Cr2Fe6P3 (Pmmn)

The starting structure is that of Mo2Ni6P3 (Pmmn), with Mo replaced by Cr, and Ni replaced by Fe.

Method
VASP relaxed the atoms and the lattice in PBE, with PBE PAW potentials (P, Cr_pv, Fe_pv), a 520 eV cutoff, Gaussian smearing of 0.1 eV and 8×2×5 k-points along the computed cell's own vectors. The spins are collinear and spin–orbit coupling is left out, so no moment has an orbital part. An atom's moment is the part within a sphere round it, so the atoms' moments needn't add up to the cell's. In a test, such moments on V to Ni lay typically 0.2 to 0.4 μB from measured ordered moments.

Computing times, on virtual CPUs of a shared Intel Xeon server
Method | k-points | Work | Runs | Total CPU time
PBE (VASP) | 8×2×5 | 1 cell of 22 atoms, relaxed | 3 | 16 h
A total includes any relaxation, mostly from another method's geometry, and further runs for band edges, spin states, other properties or references, whose cells and meshes can differ.

The PBE formation energy is against the pure elements, each relaxed by the same method, and has no fitted corrections. In a test on known compounds, such values lay typically 0.05 eV per atom from measured enthalpies, and over 0.18 in one case of ten. It doesn't show whether the crystal is stable against other compounds.

Structure
The crystal is orthorhombic, Pmmn (No. 59, origin choice 1), with a = 3.533 Å, b = 12.518 Å, c = 5.584 Å. These and the sites are of the conventional cell, and the computed one has 22 atoms.

Element | Site | Position | Spin moment in PBE (μB)
P | 4e | 0, 0.3620, 0.8334 | 0.03
P | 2a | 0, 0, 0.6689 | 0.00
Cr | 4e | 0, 0.1707, 0.8775 | −1.80
Fe | 4e | 0, 0.3979, 0.4474 | 0.87
Fe | 2b | 0, 1/2, 0.0711 | 0.67
Fe | 4e | 0, 0.2124, 0.3783 | 1.78
Fe | 2a | 0, 0, 0.2538 | 2.06

Results
Property | Method and value
Net spin moment of the 22-atom cell | PBE gives 8.61 μB
Formation energy | PBE gives −0.358 eV/atom
Volume | PBE gives 11.23 Å³ per atom

In PBE the state given has antiparallel spins that don't cancel, and no gap or one of under 0.1 eV. Its spins started with sizes of 3 μB on Cr and 3 μB on Fe. The crystal was relaxed from a start with parallel spins. No other order was tried, so the true one is left open. The relaxation kept the symmetry of the atoms and their starting spins. Any distortions of under 0.02 Å were then averaged out.